Ba3Mg3SbAs2H3 (R3)

This crystal was derived from BaMgAsH (P3m1) by replacing 33.3% of the As by Sb in an ordered pattern.

How was it computed?
Structure relaxed by r2SCAN in our DFT code. Also run on that structure: the hybrid HSE06 (VASP). Relaxed separately: PBEsol (our DFT code).

Computing times, on virtual CPUs of a shared AMD EPYC server
Method | k-points | One run
r2SCAN (our DFT code) | 4×4×4 | 48 s on 1 CPU
PBEsol (our DFT code) | 4×4×4 | 31 s on 1 CPU
r2SCAN+D3(BJ) (our DFT code) | 4×4×4 | 49 s on 2 CPUs
DD-r2SCANH (VASP) | 2×2×2 | not given
HSE06 (VASP) | 2×2×2 | not given
One run is the wall time to compute the 12-atom cell from scratch, at fixed geometry with those k-points, plus any analysis of its bands, orbitals and charges, which differs between methods. One run of DD-r2SCANH (VASP) leaves out the run for its permittivity.

Spin-orbit coupling is left out of the properties listed below, though the crystal holds Sb.

Where are the atoms?
The crystal is trigonal (R3). Its primitive cell in fractional coordinates:
a, b, c = 6.936, 6.936, 6.936 Å; α, β, γ = 69.81°, 69.81°, 69.81°
H 0.0206 0.3705 0.6978
H 0.3645 0.6873 0.0372
H 0.7039 0.0311 0.3539
Mg 0.1348 0.501 0.8205
Mg 0.4872 0.8015 0.1677
Mg 0.8344 0.1538 0.4681
Sb 0.512 0.1786 0.8453
As 0.8521 0.5188 0.1854
As 0.1833 0.85 0.5166
Ba 0.0067 0.9963 0.9954
Ba 0.3296 0.3288 0.34
Ba 0.6621 0.6734 0.663

What does the calculation predict?
Band gap (eV): r2SCAN gives 2.14, HSE06 gives 2.38, PBEsol gives 1.44
Formation energy (eV/atom): r2SCAN gives −0.966, PBEsol gives −0.822
Volume per atom (Å³): r2SCAN gives 23.68, PBEsol gives 22.47
Mean static permittivity: r2SCAN gives 14.3, PBEsol gives 15.6
Bulk modulus (GPa): PBEsol gives 39
Harmonic-mean electron mass (m_e): r2SCAN gives 0.381, PBEsol gives 0.284

In r2SCAN the gap is indirect; the valence edge is mainly As p, H s and Sb p.

What is known of its stability?
At 0 K, r2SCAN finds no imaginary vibration at the zone centre. Its r2SCAN energy of mixing from BaMgAsH and BaMgSbH in the P3m1 structure is +3 meV/atom.